Crystal record: HfZrTiS6 (P3m1)

HfZrTiS6 was modelled from HfZrTiSe6 (P3m1; itself made from ZrSe2 by substitution) by replacing Se by S.

The geometry is from PBE+D3(BJ) (VASP, 450 eV cutoff) under symmetry constraints.

Computing times, on virtual CPUs of a shared server
Method | k-points | One run
PBE+D3(BJ) (VASP) | 9×9×2 | 2.6 min on 2 CPUs
One run is the wall time to compute the 9-atom cell from scratch, at fixed geometry with those k-points, plus any analysis of its bands, orbitals and charges, which differs between methods.

The formation energy's elemental references include the S8 molecule.

The crystal is trigonal, P3m1 (No. 156), with a = 3.541 Å, c = 16.974 Å. Its sites are Ti 1a (0, 0, 0.3336); S 1c (2/3, 1/3, 0.7518), 1b (1/3, 2/3, 0.9161), 1c (2/3, 1/3, 0.4132), 1b (1/3, 2/3, 0.5745), 1c (2/3, 1/3, 0.0905), 1b (1/3, 2/3, 0.2539); Zr 1a (0, 0, 0.6632); Hf 1a (0, 0, 0.0033). Hf has 6 S at 2.52 Å; Zr has 6 S at 2.54 Å; Ti has 6 S at 2.45 Å.

Property | PBE+D3(BJ)
Band gap (eV) | 0.23
Formation energy (eV/atom) | −1.565
Volume per atom (Å³) | 20.48